Relaxed structures: Ir

Films of Ir with (10-10) faces were cut to different thicknesses. Each has the bulk's composition, and bare surfaces. The in-plane lattice was held at the bulk's, and all atoms relaxed.

Ir (P63/mmc), relaxed in vdW-DF-C09 (SIESTA):
{"group": "P6_3/mmc", "cell": {"a": 2.729, "c": 4.425}, "sites": [["Ir", "2c", "1/3", "2/3", 0.25]]}

The (10-10) surface of Ir (P63/mmc), 7.1 Å film, relaxed in r2SCAN (VASP):
6
Lattice="4.4302 0 0 0 2.7359 0 0 0 18.5007" pbc="T T F"
Ir 3.323 1.368 6.66
Ir 1.108 0 7.242
Ir 3.323 0 8.892
Ir 1.108 1.368 9.609
Ir 3.323 1.368 11.259
Ir 1.108 0 11.84

The (10-10) surface of Ir (P63/mmc), 7.1 Å film, relaxed in PBEsol (Quantum ESPRESSO):
6
Lattice="4.4053 0 0 0 2.7201 0 0 0 18.5007" pbc="T T F"
Ir 3.304 1.36 6.67
Ir 1.101 0 7.255
Ir 3.304 0 8.895
Ir 1.101 1.36 9.605
Ir 3.304 1.36 11.246
Ir 1.101 0 11.831

The (10-10) surface of Ir (P63/mmc), 7.1 Å film, relaxed in vdW-DF-C09 (SIESTA):
6
Lattice="4.4245 0 0 0 2.7287 0 0 0 18.5007" pbc="T T F"
Ir 3.318 1.364 6.682
Ir 1.106 0 7.244
Ir 3.318 0 8.912
Ir 1.106 1.364 9.589
Ir 3.318 1.364 11.256
Ir 1.106 0 11.819

The (10-10) surface of Ir (P63/mmc), 9.4 Å film, relaxed in r2SCAN (VASP):
8
Lattice="4.4302 0 0 0 2.7359 0 0 0 20.8581" pbc="T T F"
Ir 3.323 1.368 6.636
Ir 1.108 0 7.208
Ir 3.323 0 8.9
Ir 1.108 1.368 9.631
Ir 3.323 1.368 11.227
Ir 1.108 0 11.958
Ir 3.323 0 13.65
Ir 1.108 1.368 14.222

The (10-10) surface of Ir (P63/mmc), 9.4 Å film, relaxed in PBEsol (Quantum ESPRESSO):
8
Lattice="4.4053 0 0 0 2.7201 0 0 0 20.8581" pbc="T T F"
Ir 3.304 1.36 6.654
Ir 1.101 0 7.229
Ir 3.304 0 8.907
Ir 1.101 1.36 9.635
Ir 3.304 1.36 11.223
Ir 1.101 0 11.951
Ir 3.304 0 13.629
Ir 1.101 1.36 14.204

The (10-10) surface of Ir (P63/mmc), 9.4 Å film, relaxed in vdW-DF-C09 (SIESTA):
8
Lattice="4.4245 0 0 0 2.7287 0 0 0 20.8581" pbc="T T F"
Ir 3.318 1.364 6.663
Ir 1.106 0 7.226
Ir 3.318 0 8.912
Ir 1.106 1.364 9.627
Ir 3.318 1.364 11.231
Ir 1.106 0 11.946
Ir 3.318 0 13.632
Ir 1.106 1.364 14.195

The (10-10) surface of Ir (P63/mmc), 11.8 Å film, relaxed in r2SCAN (VASP):
10
Lattice="4.4302 0 0 0 2.7359 0 0 0 23.2155" pbc="T T F"
Ir 3.323 1.368 6.63
Ir 1.108 0 7.205
Ir 3.323 0 8.889
Ir 1.108 1.368 9.616
Ir 3.323 1.368 11.227
Ir 1.108 0 11.988
Ir 3.323 0 13.599
Ir 1.108 1.368 14.327
Ir 3.323 1.368 16.01
Ir 1.108 0 16.586

The (10-10) surface of Ir (P63/mmc), 11.8 Å film, relaxed in PBEsol (Quantum ESPRESSO):
10
Lattice="4.4053 0 0 0 2.7201 0 0 0 23.2155" pbc="T T F"
Ir 3.304 1.36 6.654
Ir 1.101 0 7.235
Ir 3.304 0 8.904
Ir 1.101 1.36 9.629
Ir 3.304 1.36 11.229
Ir 1.101 0 11.987
Ir 3.304 0 13.587
Ir 1.101 1.36 14.312
Ir 3.304 1.36 15.981
Ir 1.101 0 16.562

The (10-10) surface of Ir (P63/mmc), 11.8 Å film, relaxed in vdW-DF-C09 (SIESTA):
10
Lattice="4.4245 0 0 0 2.7287 0 0 0 23.2155" pbc="T T F"
Ir 3.318 1.364 6.656
Ir 1.106 0 7.229
Ir 3.318 0 8.9
Ir 1.106 1.364 9.619
Ir 3.318 1.364 11.23
Ir 1.106 0 11.986
Ir 3.318 0 13.596
Ir 1.106 1.364 14.315
Ir 3.318 1.364 15.986
Ir 1.106 0 16.56

The (10-10) surface of Ir (P63/mmc), 14.1 Å film, relaxed in r2SCAN (VASP):
12
Lattice="4.4302 0 0 0 2.7359 0 0 0 25.573" pbc="T T F"
Ir 3.323 1.368 6.619
Ir 1.108 0 7.211
Ir 3.323 0 8.869
Ir 1.108 1.368 9.62
Ir 3.323 1.368 11.208
Ir 1.108 0 11.969
Ir 3.323 0 13.604
Ir 1.108 1.368 14.365
Ir 3.323 1.368 15.953
Ir 1.108 0 16.704
Ir 3.323 0 18.362
Ir 1.108 1.368 18.954

The (10-10) surface of Ir (P63/mmc), 14.1 Å film, relaxed in PBEsol (Quantum ESPRESSO):
12
Lattice="4.4053 0 0 0 2.7201 0 0 0 25.573" pbc="T T F"
Ir 3.304 1.36 6.649
Ir 1.101 0 7.244
Ir 3.304 0 8.892
Ir 1.101 1.36 9.637
Ir 3.304 1.36 11.217
Ir 1.101 0 11.976
Ir 3.304 0 13.597
Ir 1.101 1.36 14.356
Ir 3.304 1.36 15.936
Ir 1.101 0 16.681
Ir 3.304 0 18.329
Ir 1.101 1.36 18.924

The (10-10) surface of Ir (P63/mmc), 14.1 Å film, relaxed in vdW-DF-C09 (SIESTA):
12
Lattice="4.4245 0 0 0 2.7287 0 0 0 25.573" pbc="T T F"
Ir 3.318 1.364 6.652
Ir 1.106 0 7.233
Ir 3.318 0 8.89
Ir 1.106 1.364 9.621
Ir 3.318 1.364 11.216
Ir 1.106 0 11.976
Ir 3.318 0 13.597
Ir 1.106 1.364 14.357
Ir 3.318 1.364 15.952
Ir 1.106 0 16.683
Ir 3.318 0 18.34
Ir 1.106 1.364 18.921
